Relaxed structures: TiPt2Se4Te2

A uniaxial stress strained TiPt2Se4Te2 along [11-20]. Positive strain is tensile. Indices refer to the conventional cell of the ordered crystal (P-3m1). The atoms and the rest of the lattice relaxed, so that the only stress is the imposed one.

TiPt2Se4Te2 (P-3m1), spin-polarized, relaxed in rVV10:
{"group": "P-3m1", "cell": {"a": 3.87, "c": 16.631}, "sites": [["Pt", "2c", 0, 0, 0.3468], ["Se", "2d", "1/3", "2/3", 0.0864], ["Se", "2d", "1/3", "2/3", 0.427], ["Te", "2d", "1/3", "2/3", 0.7422], ["Ti", "1a", 0, 0, 0]]}

TiPt2Se4Te2 (P-3m1), spin-polarized, relaxed in HSE06+D3(BJ):
{"group": "P-3m1", "cell": {"a": 3.747, "c": 15.771}, "sites": [["Pt", "2c", 0, 0, 0.3495], ["Se", "2d", "1/3", "2/3", 0.0898], ["Se", "2d", "1/3", "2/3", 0.4307], ["Te", "2d", "1/3", "2/3", 0.7418], ["Ti", "1a", 0, 0, 0]]}

TiPt2Se4Te2 (P-3m1), -2% uniaxial strain along [11-20], spin-polarized, relaxed in r2SCAN+D3(BJ):
{"group": "C2/m", "cell": {"a": 6.601, "b": 3.714, "c": 16.765, "beta": 90.78}, "sites": [["Pt", "4i", 0.0003, 0, 0.3491], ["Se", "4i", 0.165, 0.5, 0.9144], ["Se", "4i", 0.1665, 0.5, 0.5725], ["Te", "4i", 0.1673, 0.5, 0.2614], ["Ti", "2a", 0, 0, 0]]}

TiPt2Se4Te2 (P-3m1), -2% uniaxial strain along [11-20], spin-polarized, relaxed in rVV10:
{"group": "C2/m", "cell": {"a": 6.739, "b": 3.793, "c": 16.793, "beta": 90.7}, "sites": [["Pt", "4i", 0.0002, 0, 0.653], ["Se", "4i", 0.1651, 0.5, 0.9137], ["Se", "4i", 0.1671, 0.5, 0.5728], ["Te", "4i", 0.167, 0.5, 0.2577], ["Ti", "2a", 0, 0, 0]]}

TiPt2Se4Te2 (P-3m1), -2% uniaxial strain along [11-20], spin-polarized, relaxed in HSE06+D3(BJ):
{"group": "C2/m", "cell": {"a": 6.534, "b": 3.672, "c": 15.909, "beta": 90.84}, "sites": [["Pt", "4i", 0.001, 0, 0.6503], ["Se", "4i", 0.1665, 0.5, 0.9102], ["Se", "4i", 0.1681, 0.5, 0.5689], ["Te", "4i", 0.1662, 0.5, 0.258], ["Ti", "2a", 0, 0, 0]]}

TiPt2Se4Te2 (P-3m1), -1% uniaxial strain along [11-20], spin-polarized, relaxed in r2SCAN+D3(BJ):
{"group": "C2/m", "cell": {"a": 6.582, "b": 3.752, "c": 16.682, "beta": 90.4}, "sites": [["Pt", "4i", 0.0002, 0, 0.349], ["Se", "4i", 0.1658, 0.5, 0.9144], ["Se", "4i", 0.1665, 0.5, 0.5726], ["Te", "4i", 0.167, 0.5, 0.2614], ["Ti", "2a", 0, 0, 0]]}

TiPt2Se4Te2 (P-3m1), -1% uniaxial strain along [11-20], spin-polarized, relaxed in rVV10:
{"group": "C2/m", "cell": {"a": 6.721, "b": 3.831, "c": 16.71, "beta": 90.36}, "sites": [["Pt", "4i", 0.0001, 0, 0.6531], ["Se", "4i", 0.1658, 0.5, 0.9136], ["Se", "4i", 0.1668, 0.5, 0.5729], ["Te", "4i", 0.1668, 0.5, 0.2578], ["Ti", "2a", 0, 0, 0]]}

TiPt2Se4Te2 (P-3m1), -1% uniaxial strain along [11-20], spin-polarized, relaxed in HSE06+D3(BJ):
{"group": "C2/m", "cell": {"a": 6.517, "b": 3.709, "c": 15.834, "beta": 90.48}, "sites": [["Pt", "4i", 0.0008, 0, 0.6503], ["Se", "4i", 0.1673, 0.5, 0.9102], ["Se", "4i", 0.1675, 0.5, 0.569], ["Te", "4i", 0.166, 0.5, 0.2582], ["Ti", "2a", 0, 0, 0]]}

TiPt2Se4Te2 (P-3m1), +1% uniaxial strain along [11-20], spin-polarized, relaxed in r2SCAN+D3(BJ):
{"group": "C2/m", "cell": {"a": 6.546, "b": 3.828, "c": 16.518, "beta": 90.4}, "sites": [["Pt", "4i", 0, 0, 0.6513], ["Se", "4i", 0.1667, 0.5, 0.4272], ["Se", "4i", 0.1676, 0.5, 0.0858], ["Te", "4i", 0.1666, 0.5, 0.7386], ["Ti", "2a", 0, 0, 0]]}

TiPt2Se4Te2 (P-3m1), +1% uniaxial strain along [11-20], spin-polarized, relaxed in rVV10:
{"group": "C2/m", "cell": {"a": 6.685, "b": 3.909, "c": 16.554, "beta": 90.36}, "sites": [["Pt", "4i", 0.0001, 0, 0.6534], ["Se", "4i", 0.1666, 0.5, 0.4269], ["Se", "4i", 0.1675, 0.5, 0.0865], ["Te", "4i", 0.1665, 0.5, 0.7421], ["Ti", "2a", 0, 0, 0]]}

TiPt2Se4Te2 (P-3m1), +1% uniaxial strain along [11-20], spin-polarized, relaxed in HSE06+D3(BJ):
{"group": "C2/m", "cell": {"a": 6.502, "b": 3.784, "c": 15.488, "beta": 90.35}, "sites": [["Pt", "4i", 0.0012, 0, 0.6524], ["Se", "4i", 0.164, 0.5, 0.091], ["Se", "4i", 0.1655, 0.5, 0.4295], ["Te", "4i", 0.1682, 0.5, 0.7444], ["Ti", "2a", 0, 0, 0]]}

TiPt2Se4Te2 (P-3m1), +2% uniaxial strain along [11-20], spin-polarized, relaxed in r2SCAN+D3(BJ):
{"group": "C2/m", "cell": {"a": 6.528, "b": 3.866, "c": 16.439, "beta": 90.8}, "sites": [["Pt", "4i", 0, 0, 0.3486], ["Se", "4i", 0.1669, 0.5, 0.427], ["Se", "4i", 0.1684, 0.5, 0.0859], ["Te", "4i", 0.1664, 0.5, 0.7386], ["Ti", "2a", 0, 0, 0]]}

TiPt2Se4Te2 (P-3m1), +2% uniaxial strain along [11-20], spin-polarized, relaxed in rVV10:
{"group": "C2/m", "cell": {"a": 6.667, "b": 3.948, "c": 16.479, "beta": 90.7}, "sites": [["Pt", "4i", 0.0001, 0, 0.6535], ["Se", "4i", 0.1666, 0.5, 0.4267], ["Se", "4i", 0.1683, 0.5, 0.0865], ["Te", "4i", 0.1663, 0.5, 0.7422], ["Ti", "2a", 0, 0, 0]]}

TiPt2Se4Te2 (P-3m1), +2% uniaxial strain along [11-20], spin-polarized, relaxed in HSE06+D3(BJ):
{"group": "C2/m", "cell": {"a": 6.464, "b": 3.822, "c": 15.553, "beta": 90.66}, "sites": [["Pt", "4i", 0.0004, 0, 0.6514], ["Se", "4i", 0.1658, 0.5, 0.43], ["Se", "4i", 0.1671, 0.5, 0.0902], ["Te", "4i", 0.1663, 0.5, 0.7427], ["Ti", "2a", 0, 0, 0]]}

TiPt2Se4Te2 (P-3m1), +2% uniaxial strain along [11-20], other dimensions held, spin-polarized, relaxed in r2SCAN+D3(BJ):
{"group": "C2/m", "cell": {"a": 6.564, "b": 3.866, "c": 16.598, "beta": 90.0}, "sites": [["Pt", "4i", 0.0012, 0, 0.6509], ["Se", "4i", 0.166, 0.5, 0.5734], ["Se", "4i", 0.1661, 0.5, 0.9151], ["Te", "4i", 0.1631, 0.5, 0.2629], ["Ti", "2a", 0, 0, 0]]}

TiPt2Se4Te2 (P-3m1), +2% uniaxial strain along [11-20], other dimensions held, spin-polarized, relaxed in rVV10:
{"group": "C2/m", "cell": {"a": 6.703, "b": 3.948, "c": 16.629, "beta": 90.0}, "sites": [["Pt", "4i", 0.0005, 0, 0.6532], ["Se", "4i", 0.1654, 0.5, 0.5738], ["Se", "4i", 0.1664, 0.5, 0.9143], ["Te", "4i", 0.1638, 0.5, 0.2591], ["Ti", "2a", 0, 0, 0]]}

TiPt2Se4Te2 (P-3m1), +2% uniaxial strain along [11-20], other dimensions held, spin-polarized, relaxed in HSE06+D3(BJ):
{"group": "C2/m", "cell": {"a": 6.49, "b": 3.822, "c": 15.778, "beta": 90.0}, "sites": [["Pt", "4i", 0.0006, 0, 0.6504], ["Se", "4i", 0.1652, 0.5, 0.5701], ["Se", "4i", 0.1659, 0.5, 0.9109], ["Te", "4i", 0.1636, 0.5, 0.2596], ["Ti", "2a", 0, 0, 0]]}
